Relaxed structures: Ge4Sn2SeTe5

In Ge4Sn2SeTe5, a fraction x of the Se atoms was replaced by S. Every composition used one cell of 24 atoms with 2 of these sites, and the atoms and the lattice relaxed.

Ge4Sn2SeTe5 (Cm), relaxed in PBEsol (doubtful: the cells may differ in a second way, such as a distortion that only some of them made, so their differences needn't come from the stated change):
{"group": "Cm", "cell": {"a": 7.322, "b": 4.208, "c": 21.073, "beta": 90.56}, "sites": [["Ge", "2a", 0.0086, 0, 0.746], ["Ge", "2a", 0.1752, 0.5, 0.4208], ["Ge", "2a", 0.3358, 0, 0.0731], ["Ge", "2a", 0.3441, 0, 0.5831], ["Se", "2a", 0.3239, 0, 0.8291], ["Sn", "2a", 0.0025, 0, 0.2467], ["Sn", "2a", 0.1669, 0.5, 0.8996], ["Te", "2a", 0.1608, 0.5, 0.1632], ["Te", "2a", 0.162, 0.5, 0.6746], ["Te", "2a", 0.3301, 0, 0.3497], ["Te", "2a", 0.4931, 0.5, 0.0024], ["Te", "2a", 0.497, 0.5, 0.5117]]}

Ge8Sn4SeSTe10 (Cm), relaxed in r2SCAN:
{"group": "Cm", "cell": {"a": 45.113, "b": 4.229, "c": 7.322, "beta": 99.25}, "sites": [["Ge", "2a", 0.128, 0, 0.1292], ["Ge", "2a", 0.1285, 0.5, 0.6281], ["Ge", "2a", 0.2102, 0.5, 0.0441], ["Ge", "2a", 0.2103, 0, 0.5461], ["Ge", "2a", 0.2914, 0.5, 0.4598], ["Ge", "2a", 0.2916, 0, 0.9605], ["Ge", "2a", 0.4656, 0, 0.7987], ["Ge", "2a", 0.4658, 0.5, 0.3021], ["S", "2a", 0.0806, 0.5, 0.9142], ["Se", "2a", 0.083, 0, 0.4127], ["Sn", "2a", 0.0519, 0.5, 0.2103], ["Sn", "2a", 0.0525, 0, 0.7273], ["Sn", "2a", 0.3789, 0.5, 0.8801], ["Sn", "2a", 0.3789, 0, 0.3801], ["Te", "2a", 0.1604, 0.5, 0.3252], ["Te", "2a", 0.1608, 0, 0.8257], ["Te", "2a", 0.2424, 0, 0.2414], ["Te", "2a", 0.2425, 0.5, 0.7414], ["Te", "2a", 0.3236, 0, 0.6564], ["Te", "2a", 0.3237, 0.5, 0.1566], ["Te", "2a", 0.4168, 0, 0.0829], ["Te", "2a", 0.4169, 0.5, 0.5829], ["Te", "2a", 0.4976, 0.5, 0.9963], ["Te", "2a", 0.498, 0, 0.4978]]}
